Computed properties of Be4TeO3 (Amm2)

This crystal was derived from BeO (P42/mnm) by replacing 25% of the O by Te in an ordered pattern.

r2SCAN: meta-GGA DFT (VASP), gave the structure
HSE06: hybrid DFT (VASP), at the r2SCAN geometry
mBJ: DFT with a model potential (VASP), at the r2SCAN geometry

Computing times, on virtual CPUs of a shared Intel Xeon server
Method | k-points | One run
r2SCAN (VASP) | 5×5×8 | 1.7 min on 1 CPU
mBJ (VASP) | 5×5×8 | 72 s on 1 CPU
TM (VASP) | 5×5×8 | 80 s on 1 CPU
SOGGA11-X (VASP) | 3×3×5 | 5.6 min on 1 CPU
HSE06 (VASP) | 3×3×5 | 4.6 min on 1 CPU
One run is the wall time to compute the 8-atom cell from scratch, at fixed geometry with those k-points, plus any analysis of its bands, orbitals and charges, which differs between methods.

A machine-learned potential finds that this structure, once disturbed, distorts and gains at least 325 meV per atom. Spin-orbit coupling is left out of the properties listed below, though the crystal holds Te. Optical values are for the mean permittivity over polarisations, from direct transitions, broadened by 0.1 eV or more, and lack excitons, local fields and phonons. They have a k-mesh of their own (10×10×16), which can leave them a few per cent off. The onset of absorption is not the band gap. In tests on known crystals, it was typically 23% too low in PBEsol and 8% too low in r2SCAN. For HSE06 they come from the transitions of r2SCAN, all moved by the difference between the direct gaps, which can jump by a few tenths of an eV where that gap changes its k-point or its bands. In tests on transparent crystals, the index at 589 nm was typically 11% too high in PBEsol and 6% too high in r2SCAN, and 3 or 4% off with the hybrid HSE06.

{"space_group": "Amm2 (No. 38)", "abc_angstrom": [3.166, 6.619, 8], "angles": [90, 90, 90], "sites": [["Be", "4d", 0, 0.2963, 0.4448], ["Be", "2b", 0.5, 0, 0.3968], ["Be", "2b", 0.5, 0, 0.6728], ["Te", "2a", 0, 0, 0.2053], ["O", "2a", 0, 0, 0.8042], ["O", "4e", 0.5, 0.3117, 0.0157]]}

Property | Method and value
Band gap (eV) | r2SCAN gives 0.06, HSE06 gives 0.52, mBJ gives 0.56
Formation energy (eV/atom) | r2SCAN gives −1.684
Volume per atom (Å³) | r2SCAN gives 10.48
Onset of strong absorption (10 per μm), in eV | r2SCAN gives 4.27, mBJ gives 4.61
Reflectance at 589 nm (%) | r2SCAN gives 16.4, HSE06 gives 16.4, mBJ gives 15.2

The r2SCAN gap is so narrow that the bands may be crossed or inverted. SOGGA11-X typically makes a semiconductor's gap 1.6 eV too wide. The hybrid SOGGA11-X in the program VASP disagrees on the band gap, giving 2.21 eV.

At 0 K, PBEsol in the program VASP finds it unstable, with imaginary vibration at the zone centre (down to 130i cm⁻¹).